Relaxed structures: RuNiAl2

One point defect at a time was put into RuNiAl2: Ni vacancy; Al-on-Ru antisite. The perfect cell has 32 atoms. Its lattice was held, and the atoms relaxed.

A neutral Ni vacancy in RuNiAl2 (P4/mmm), 32-atom cell, relaxed in PBE:
{"group": "I4/mmm", "cell": {"a": 8.495, "c": 11.443}, "sites": [["Al", "16n", 0, 0.2479, 0.124], ["Al", "16n", 0, 0.2509, 0.3743], ["Ni", "2b", 0, 0, 0.5], ["Ni", "4c", 0, 0.5, 0], ["Ni", "8h", 0.246, 0.246, 0.5], ["Ru", "4d", 0, 0.5, 0.25], ["Ru", "4e", 0, 0, 0.2506], ["Ru", "8f", 0.25, 0.25, 0.25]]}
